Relaxed structures: Sn3N4

One point defect at a time was put into Sn3N4: N vacancy (site 2 of 2); O interstitial; Li interstitial. The perfect cell has 28 atoms. Its lattice was held, and the atoms relaxed.

A neutral O interstitial in Sn3N4 (P63/m), 28-atom cell, relaxed in PBE (VASP):
29
Lattice="0 0 6.9426 8.9411 0 0 -4.4705 7.7432 0" pbc="T T T"
Sn 5.979 1.336 0.831
Sn 2.461 1.929 0.822
N -1.493 2.829 0.81
Sn 4.874 4.638 0.839
N 2.885 5.285 0.838
N -1.378 7.685 0.798
N 4.401 2.645 1.013
N -0.033 5.244 2.384
N 1.279 1.963 2.521
Sn -0.394 3.219 2.543
Sn 1.889 5.913 2.508
Sn -1.562 6.597 2.543
N 6.259 0.241 2.564
N 5.683 5.403 2.57
O 2.206 4.128 3.762
Sn 6 1.294 4.306
Sn 2.479 2.006 4.259
N -1.519 2.869 4.279
Sn 5.056 4.541 4.32
N 2.965 5.321 4.322
N -1.403 7.701 4.279
N 4.451 2.601 4.526
N 0.027 5.225 5.907
N 6.283 0.236 6.049
N 1.412 2.244 6.029
Sn -0.414 3.222 6.021
Sn -1.511 6.584 6.011
N 5.713 5.41 6.057
Sn 1.932 5.92 6.091

A neutral Li interstitial in Sn3N4 (P63/m), 28-atom cell, spin-polarized, relaxed in PBE (VASP):
{"group": "P3", "cell": {"a": 8.941, "c": 6.943}, "sites": [["Li", "1c", "2/3", "1/3", 0.38], ["N", "1a", 0, 0, 0.3798], ["N", "1a", 0, 0, 0.8799], ["N", "1b", "1/3", "2/3", 0.1395], ["N", "1b", "1/3", "2/3", 0.6205], ["N", "3d", 0.0107, 0.3207, 0.1302], ["N", "3d", 0.0107, 0.3207, 0.6302], ["N", "3d", 0.3846, 0.3521, 0.8802], ["N", "3d", 0.421, 0.3535, 0.3802], ["Sn", "3d", 0.072, 0.5807, 0.6296], ["Sn", "3d", 0.072, 0.5807, 0.1308], ["Sn", "3d", 0.258, 0.0818, 0.3802], ["Sn", "3d", 0.2581, 0.0828, 0.8802]]}
